Relaxed structures from a DFT study of La on Zn's site in ZnSe (F-43m)

They can include metastable forms and reference structures, such as a clean host or a free molecule. Learned potentials proposed many of the starting structures, and made any amorphous part.

A periodic cell (LaSe27Zn26, charge -1), relaxed in HSE06:
54
Lattice="-8.4998 0 8.4998 0 8.4998 8.4998 -8.4998 8.4998 0" pbc="T T T"
La -8.742 8.619 0.516
Zn -6.34 7.778 2.178
Zn -8.108 6.074 2.508
Zn -5.618 2.836 2.828
Zn -3.002 0.067 3.002
Se -4.211 4.239 4.273
Se -9.868 9.902 4.262
Se -7.018 7.047 4.524
Zn -8.48 2.97 5.539
Zn -11.218 5.639 5.602
Zn -5.713 0.039 5.719
Zn -11.295 11.331 5.677
Zn -5.584 5.637 5.782
Zn -8.46 8.5 5.754
Se -7.061 4.218 7.115
Se -9.916 7.088 7.116
Se -4.153 7.119 7.091
Se -12.727 9.923 7.099
Se -7.03 9.949 7.094
Se -9.882 12.748 7.099
Zn -2.903 5.581 8.473
Zn -8.465 5.684 8.497
Zn -11.304 8.525 8.533
Zn -5.629 8.506 8.482
Zn -8.472 11.309 8.52
Zn -14.126 11.36 8.508
Se -9.901 4.247 9.908
Se -12.664 7.019 9.867
Se -7.045 7.095 9.917
Se -9.912 9.947 9.944
Se -4.186 9.944 9.884
Se -7.003 12.686 9.874
Se -12.738 12.714 9.952
Se -15.291 10.225 10.279
Se -10.37 15.261 10.323
Zn -11.308 5.668 11.348
Zn -8.483 8.521 11.315
Zn -14.141 14.172 11.335
Zn -8.49 2.991 11.447
Zn -11.315 11.347 11.501
Se -12.836 9.822 12.583
Se -9.789 12.865 12.621
Se -9.896 7.098 12.745
Se -7.054 9.932 12.735
Se -15.544 12.826 12.845
Se -12.821 15.581 12.868
Zn -11.406 8.591 14.019
Zn -14.056 11.25 14.068
Zn -8.492 5.731 14.196
Se -9.992 10.074 15.345
Se -12.727 12.76 15.482
Se -15.575 15.599 15.619
Zn -11.326 11.41 16.902
Zn -14.113 14.134 16.951

A periodic cell (LaSe27Zn26, charge +1), relaxed in DD-RSH-CAM:
54
Lattice="-8.4998 0 8.4998 0 8.4998 8.4998 -8.4998 8.4998 0" pbc="T T T"
Zn -2.876 2.942 0.077
Zn -0.025 2.712 2.703
Zn -5.804 8.486 2.697
Zn -5.625 2.891 2.876
Zn -2.889 0.095 2.962
Zn -8.434 5.608 2.968
Se -4.203 4.304 4.298
Se -7.058 7.101 4.297
Se -9.895 9.96 4.306
Zn -5.538 0.095 5.612
Zn -8.426 2.941 5.625
Zn -11.332 5.67 5.669
Zn -5.603 5.725 5.716
Zn -8.496 8.513 5.698
Zn -5.677 11.324 5.662
Zn -11.277 11.427 5.723
Se -7.055 4.297 7.1
Se -9.92 7.082 7.08
Se -7.073 9.93 7.109
Se -12.693 9.96 7.105
Se -4.16 7.146 7.153
Se -9.841 12.87 7.16
La -0.576 7.859 7.923
Zn -5.798 2.713 8.474
Zn -8.498 5.7 8.503
Zn -11.302 8.512 8.504
Zn -5.656 8.548 8.543
Zn -8.459 11.357 8.541
Zn -14.031 5.608 8.568
Zn -11.492 14.034 8.615
Se -15.826 9.694 9.671
Se -9.9 4.296 9.947
Se -12.703 7.102 9.944
Se -7.075 7.103 9.925
Se -9.891 9.93 9.927
Se -12.888 12.611 9.92
Se -4.231 9.955 9.958
Se -7.049 12.786 9.951
Se -10.169 15.342 10.263
Zn -5.678 5.67 11.322
Zn -8.457 8.547 11.345
Zn -11.338 11.324 11.323
Zn -11.283 5.725 11.399
Se -12.886 9.911 12.613
Se -15.58 12.612 12.613
Se -12.757 15.567 12.743
Se -9.847 7.147 12.843
Se -7.043 9.954 12.77
Se -9.942 12.723 12.754
Zn -11.473 8.612 14.029
Zn -16.885 14.033 14.01
Se -15.237 15.341 15.333
Se -10.13 10.205 15.372
Se -12.747 12.722 15.559

A periodic cell (LaSe27Zn26, charge -1), relaxed in DD-RSH-CAM:
54
Lattice="-8.4998 0 8.4998 0 8.4998 8.4998 -8.4998 8.4998 0" pbc="T T T"
La -8.75 8.629 0.532
Zn -6.337 7.81 2.205
Zn -8.121 6.056 2.519
Zn -5.611 2.835 2.823
Zn -3.021 0.068 3.009
Se -4.207 4.239 4.272
Se -9.867 9.896 4.259
Se -7.015 7.042 4.529
Zn -8.475 2.96 5.539
Zn -11.217 5.643 5.595
Zn -5.727 0.039 5.732
Zn -11.291 11.33 5.68
Zn -5.577 5.634 5.787
Zn -8.454 8.498 5.753
Se -7.06 4.214 7.11
Se -9.914 7.09 7.114
Se -4.143 7.119 7.095
Se -12.725 9.915 7.097
Se -7.028 9.954 7.09
Se -9.876 12.75 7.102
Zn -8.461 5.684 8.491
Zn -11.307 8.519 8.537
Zn -5.628 8.505 8.477
Zn -8.465 11.314 8.523
Zn -14.125 11.356 8.5
Zn -11.397 14.078 8.479
Se -9.901 4.245 9.896
Se -12.679 7.014 9.86
Se -7.041 7.093 9.913
Se -9.905 9.942 9.938
Se -4.179 9.944 9.873
Se -12.744 12.71 9.944
Se -6.992 12.683 9.871
Se -15.305 10.251 10.275
Se -10.387 15.263 10.336
Zn -11.309 5.667 11.339
Zn -8.479 8.519 11.316
Zn -14.139 14.168 11.336
Zn -8.497 3.01 11.458
Zn -11.315 11.343 11.487
Se -12.833 9.81 12.574
Se -9.785 12.858 12.625
Se -9.892 7.09 12.74
Se -7.045 9.931 12.731
Se -15.549 12.831 12.856
Se -12.836 15.589 12.878
Zn -11.401 8.586 14.015
Zn -14.057 11.243 14.058
Zn -8.485 5.745 14.212
Se -9.98 10.058 15.349
Se -12.726 12.758 15.47
Se -15.587 15.622 15.642
Zn -11.325 11.411 16.885
Zn -14.123 14.135 16.941

A periodic cell (LaSe27Zn26, net moment 1 μB), relaxed in DD-RSH-CAM:
54
Lattice="-8.4998 0 8.4998 0 8.4998 8.4998 -8.4998 8.4998 0" pbc="T T T"
La -7.673 7.789 0.822
Zn -5.719 2.948 2.781
Zn -2.937 0.088 2.883
Se -4.301 4.351 4.198
Se -7.225 7.152 4.176
Se -9.962 9.994 4.229
Zn -5.616 0.088 5.562
Zn -2.882 2.932 5.619
Zn -5.741 5.78 5.582
Zn -5.671 11.294 5.629
Zn -8.579 8.556 5.662
Zn -8.5 2.664 5.852
Se -7.115 4.331 7.011
Se -12.771 9.993 7.039
Se -9.939 7.094 7.06
Se -4.298 7.13 7.051
Se -7.127 9.945 7.076
Se -9.95 12.824 7.051
Zn -5.629 3.019 8.398
Zn -2.93 5.682 8.45
Zn -11.337 8.555 8.422
Zn -11.147 2.664 8.5
Zn -8.507 5.703 8.491
Zn -5.7 8.535 8.495
Zn -8.534 11.409 8.466
Se -12.823 7.151 9.775
Se -9.989 4.332 9.883
Se -7.081 7.09 9.918
Se -9.923 9.944 9.873
Se -4.297 9.971 9.906
Se -12.727 12.761 9.931
Se -7.14 12.909 9.858
Se -15.434 10.39 10.068
Se -10.199 15.39 10.153
Zn -5.666 5.671 11.335
Zn -11.416 5.781 11.258
Zn -8.503 8.534 11.3
Zn -11.37 11.293 11.33
Zn -8.604 3.022 11.371
Zn -14.142 8.668 11.356
Zn -8.684 14.016 11.543
Se -9.948 7.129 12.703
Se -7.092 9.971 12.703
Se -12.659 9.856 12.841
Se -15.57 12.761 12.773
Se -12.736 15.573 12.762
Se -9.954 12.54 12.905
Zn -8.55 5.683 14.072
Zn -11.332 14.142 14.167
Zn -11.171 8.54 14.328
Se -15.343 15.388 15.298
Se -12.593 12.538 15.544
Se -9.61 9.622 15.891
Zn -13.954 14.015 16.815
